Relaxed structures: FeMoGe2

Films of FeMoGe2 with (001) faces were cut to different thicknesses. Each has the bulk's composition, and bare surfaces. The in-plane lattice was held at the bulk's, and all atoms relaxed.

The (001) surface of FeMoGe2 (P21), 9.8 Å film, spin-polarized, relaxed in PBE (GPAW):
16
Lattice="4.8902 0 0 0 4.8459 0 0 0 21.8011" pbc="T T F"
Ge 1.055 2.285 6.095
Mo 0.955 4.74 6.959
Ge 3.394 4.394 7.697
Fe 4.269 2.11 8.056
Ge 1.685 1.875 8.747
Fe 0.647 4.467 9.181
Mo 3.043 3.367 10.225
Ge 4.08 0.992 10.414
Ge 0.723 3.415 11.387
Mo 1.76 0.944 11.576
Fe 4.156 2.044 12.62
Ge 3.118 4.298 13.054
Fe 0.533 4.532 13.745
Ge 1.409 1.971 14.104
Mo 3.847 2.317 14.842
Ge 3.748 4.707 15.707
